Relaxed structures: BaCaSb4

One point defect at a time was put into BaCaSb4: Ca-on-Sb antisite (site 1 of 4); Sb vacancy (site 3 of 4). The perfect cell has 24 atoms. Its lattice was held, and the atoms relaxed.

A neutral Ca-on-Sb antisite (site 1 of 4) in BaCaSb4 (Pm), 24-atom cell, relaxed in PBEsol (VASP):
24
Lattice="-2.673 0 -9.0187 9.4909 0 -0.024 4.7454 -8.6361 -0.012" pbc="T T T"
Sb 7.824 -6.564 -8.974
Sb 3.134 -6.498 -8.968
Sb 3.078 -2.072 -8.962
Sb 7.879 -2.139 -8.98
Sb 5.899 -4.387 -8.719
Sb 1.154 -4.249 -8.707
Sb 5.867 0 -8.725
Ca 0.774 0 -8.586
Ca 3.446 -4.315 -6.41
Ca 8.191 -4.321 -6.422
Ca 3.567 0 -6.385
Ca -1.523 0 -6.146
Sb 5.822 -6.762 -5.773
Sb 10.536 -6.402 -5.821
Sb 5.791 -2.234 -5.809
Sb 1.077 -1.874 -5.761
Sb 5.756 -4.343 -3.88
Sb 10.502 -4.293 -3.892
Sb 5.732 0 -3.837
Sb 1.009 0 -3.534
Ba 8.17 -6.376 -2.691
Ba 3.425 -2.26 -2.679
Ba 3.36 -6.441 -2.516
Ba 8.105 -2.195 -2.528

A neutral Sb vacancy (site 3 of 4) in BaCaSb4 (Pm), 24-atom cell, relaxed in PBEsol (VASP):
23
Lattice="-2.673 0 -9.0187 9.4909 0 -0.024 4.7454 -8.6361 -0.012" pbc="T T T"
Sb 3.019 -6.473 -9.027
Sb 7.842 -6.463 -9.013
Sb 3.097 -2.174 -9.001
Sb 7.765 -2.163 -9.039
Sb 1.092 -4.304 -8.695
Sb 5.838 -4.332 -8.707
Sb 1.144 0 -8.69
Sb 5.825 0 -8.707
Ca 3.419 -4.328 -6.366
Ca 8.164 -4.308 -6.378
Ca -1.344 0 -6.425
Ca 3.471 0 -6.401
Sb 5.817 -6.499 -5.879
Sb 1.072 -2.137 -5.867
Sb 10.526 -6.634 -5.355
Sb 5.781 -2.002 -5.343
Sb 1.004 0 -3.869
Sb 5.742 -4.383 -3.821
Sb 10.488 -4.253 -3.833
Ba 3.345 -6.5 -2.618
Ba 8.179 -6.486 -2.615
Ba 3.434 -2.15 -2.603
Ba 8.09 -2.136 -2.63
